Relaxed structures: PoSe3

Biaxial strain was applied to PoSe3 in the (001) plane. Positive strain is tensile. The atoms and the rest of the lattice relaxed, so that the only stress is the imposed one.

PoSe3 (Im-3m), relaxed in MS0 (VASP):
{"group": "Im-3m", "cell": {"a": 5.881}, "sites": [["Po", "2a", 0, 0, 0], ["Se", "6b", 0, 0, 0.5]]}

PoSe3 (Im-3m), +0.75% biaxial strain in the (001) plane, relaxed in r2SCAN (our DFT code):
{"group": "I4/mmm", "cell": {"a": 5.964, "c": 5.885}, "sites": [["Po", "2a", 0, 0, 0], ["Se", "2b", 0, 0, 0.5], ["Se", "4c", 0, 0.5, 0]]}

PoSe3 (Im-3m), +0.75% biaxial strain in the (001) plane, relaxed in PBEsol (VASP):
{"group": "I4/mmm", "cell": {"a": 5.901, "c": 5.828}, "sites": [["Po", "2a", 0, 0, 0], ["Se", "2b", 0, 0, 0.5], ["Se", "4c", 0, 0.5, 0]]}

PoSe3 (Im-3m), +0.75% biaxial strain in the (001) plane, relaxed in MS0 (VASP):
{"group": "I4/mmm", "cell": {"a": 5.924, "c": 5.847}, "sites": [["Po", "2a", 0, 0, 0], ["Se", "2b", 0, 0, 0.5], ["Se", "4c", 0, 0.5, 0]]}

PoSe3 (Im-3m), +1.5% biaxial strain in the (001) plane, relaxed in r2SCAN (our DFT code):
{"group": "I4/mmm", "cell": {"a": 6.009, "c": 5.863}, "sites": [["Po", "2a", 0, 0, 0], ["Se", "2b", 0, 0, 0.5], ["Se", "4c", 0, 0.5, 0]]}

PoSe3 (Im-3m), +1.5% biaxial strain in the (001) plane, relaxed in PBEsol (VASP):
{"group": "I4/mmm", "cell": {"a": 5.945, "c": 5.811}, "sites": [["Po", "2a", 0, 0, 0], ["Se", "2b", 0, 0, 0.5], ["Se", "4c", 0, 0.5, 0]]}

PoSe3 (Im-3m), +1.5% biaxial strain in the (001) plane, relaxed in MS0 (VASP):
{"group": "I4/mmm", "cell": {"a": 5.969, "c": 5.826}, "sites": [["Po", "2a", 0, 0, 0], ["Se", "2b", 0, 0, 0.5], ["Se", "4c", 0, 0.5, 0]]}

PoSe3 (Im-3m), +2.25% biaxial strain in the (001) plane, relaxed in r2SCAN (our DFT code):
{"group": "I4/mmm", "cell": {"a": 6.053, "c": 5.855}, "sites": [["Po", "2a", 0, 0, 0], ["Se", "2b", 0, 0, 0.5], ["Se", "4c", 0, 0.5, 0]]}

PoSe3 (Im-3m), +2.25% biaxial strain in the (001) plane, relaxed in PBEsol (VASP):
{"group": "I4/mmm", "cell": {"a": 5.989, "c": 5.796}, "sites": [["Po", "2a", 0, 0, 0], ["Se", "2b", 0, 0, 0.5], ["Se", "4c", 0, 0.5, 0]]}

PoSe3 (Im-3m), +2.25% biaxial strain in the (001) plane, relaxed in MS0 (VASP):
{"group": "I4/mmm", "cell": {"a": 6.013, "c": 5.815}, "sites": [["Po", "2a", 0, 0, 0], ["Se", "2b", 0, 0, 0.5], ["Se", "4c", 0, 0.5, 0]]}

PoSe3 (Im-3m), +2.25% biaxial strain in the (001) plane, other dimensions held, relaxed in r2SCAN (our DFT code):
{"group": "I4/mmm", "cell": {"a": 6.053, "c": 5.92}, "sites": [["Po", "2a", 0, 0, 0], ["Se", "2b", 0, 0, 0.5], ["Se", "4c", 0, 0.5, 0]]}

PoSe3 (Im-3m), +2.25% biaxial strain in the (001) plane, other dimensions held, relaxed in PBEsol (VASP):
{"group": "I4/mmm", "cell": {"a": 5.989, "c": 5.857}, "sites": [["Po", "2a", 0, 0, 0], ["Se", "2b", 0, 0, 0.5], ["Se", "4c", 0, 0.5, 0]]}

PoSe3 (Im-3m), +2.25% biaxial strain in the (001) plane, other dimensions held, relaxed in MS0 (VASP):
{"group": "I4/mmm", "cell": {"a": 6.013, "c": 5.88}, "sites": [["Po", "2a", 0, 0, 0], ["Se", "2b", 0, 0, 0.5], ["Se", "4c", 0, 0.5, 0]]}
